Relaxed structures: In5AlP3As3

In In5AlP3As3, every P atom was replaced by N or Sb. Each began in the structure of In5AlP3As3, and the atoms and the lattice relaxed within its symmetry.

In5AlP3As3 (P3m1), relaxed in r2SCAN:
{"group": "P3m1", "cell": {"a": 4.196, "c": 20.567}, "sites": [["Al", "1a", 0, 0, 0.7103], ["As", "1a", 0, 0, 0.8294], ["As", "1b", "1/3", "2/3", 0.4996], ["As", "1c", "2/3", "1/3", 0.675], ["In", "1a", 0, 0, 0.2062], ["In", "1b", "1/3", "2/3", 0.3715], ["In", "1b", "1/3", "2/3", 0.8758], ["In", "1c", "2/3", "1/3", 0.0408], ["In", "1c", "2/3", "1/3", 0.5461], ["P", "1a", 0, 0, 0.3305], ["P", "1b", "1/3", "2/3", 0.9998], ["P", "1c", "2/3", "1/3", 0.1651]]}

In5AlP3As3 (P3m1), relaxed in HSE06:
{"group": "P3m1", "cell": {"a": 4.195, "c": 20.558}, "sites": [["Al", "1a", 0, 0, 0.7104], ["As", "1a", 0, 0, 0.8296], ["As", "1b", "1/3", "2/3", 0.4995], ["As", "1c", "2/3", "1/3", 0.6748], ["In", "1a", 0, 0, 0.2061], ["In", "1b", "1/3", "2/3", 0.3713], ["In", "1b", "1/3", "2/3", 0.8759], ["In", "1c", "2/3", "1/3", 0.0408], ["In", "1c", "2/3", "1/3", 0.5459], ["P", "1a", 0, 0, 0.3304], ["P", "1b", "1/3", "2/3", 0], ["P", "1c", "2/3", "1/3", 0.1651]]}

In5AlN3As3 (P3m1), relaxed in PBEsol:
{"group": "P3m1", "cell": {"a": 3.827, "c": 19.281}, "sites": [["Al", "1a", 0, 0, 0.7215], ["As", "1a", 0, 0, 0.8473], ["As", "1b", "1/3", "2/3", 0.4745], ["As", "1c", "2/3", "1/3", 0.6738], ["In", "1a", 0, 0, 0.195], ["In", "1b", "1/3", "2/3", 0.3363], ["In", "1b", "1/3", "2/3", 0.9122], ["In", "1c", "2/3", "1/3", 0.0537], ["In", "1c", "2/3", "1/3", 0.5389], ["N", "1a", 0, 0, 0.308], ["N", "1b", "1/3", "2/3", 0.0231], ["N", "1c", "2/3", "1/3", 0.1657]]}

In5AlN3As3 (P3m1), relaxed in HSE06:
{"group": "P3m1", "cell": {"a": 3.839, "c": 19.254}, "sites": [["Al", "1a", 0, 0, 0.7214], ["As", "1a", 0, 0, 0.8474], ["As", "1b", "1/3", "2/3", 0.4752], ["As", "1c", "2/3", "1/3", 0.6742], ["In", "1a", 0, 0, 0.1952], ["In", "1b", "1/3", "2/3", 0.3372], ["In", "1b", "1/3", "2/3", 0.9113], ["In", "1c", "2/3", "1/3", 0.0535], ["In", "1c", "2/3", "1/3", 0.5387], ["N", "1a", 0, 0, 0.3079], ["N", "1b", "1/3", "2/3", 0.0225], ["N", "1c", "2/3", "1/3", 0.1654]]}

In5AlSb3As3 (P3m1), relaxed in PBEsol:
{"group": "P3m1", "cell": {"a": 4.411, "c": 21.64}, "sites": [["Al", "1a", 0, 0, 0.7036], ["As", "1a", 0, 0, 0.8172], ["As", "1b", "1/3", "2/3", 0.514], ["As", "1c", "2/3", "1/3", 0.6748], ["In", "1a", 0, 0, 0.2138], ["In", "1b", "1/3", "2/3", 0.3929], ["In", "1b", "1/3", "2/3", 0.8548], ["In", "1c", "2/3", "1/3", 0.0345], ["In", "1c", "2/3", "1/3", 0.5522], ["Sb", "1a", 0, 0, 0.343], ["Sb", "1b", "1/3", "2/3", 0.9852], ["Sb", "1c", "2/3", "1/3", 0.164]]}

In5AlSb3As3 (P3m1), relaxed in HSE06:
{"group": "P3m1", "cell": {"a": 4.426, "c": 21.742}, "sites": [["Al", "1a", 0, 0, 0.7046], ["As", "1a", 0, 0, 0.8176], ["As", "1b", "1/3", "2/3", 0.5133], ["As", "1c", "2/3", "1/3", 0.6742], ["In", "1a", 0, 0, 0.2135], ["In", "1b", "1/3", "2/3", 0.3921], ["In", "1b", "1/3", "2/3", 0.8556], ["In", "1c", "2/3", "1/3", 0.0347], ["In", "1c", "2/3", "1/3", 0.5518], ["Sb", "1a", 0, 0, 0.3427], ["Sb", "1b", "1/3", "2/3", 0.9857], ["Sb", "1c", "2/3", "1/3", 0.1642]]}
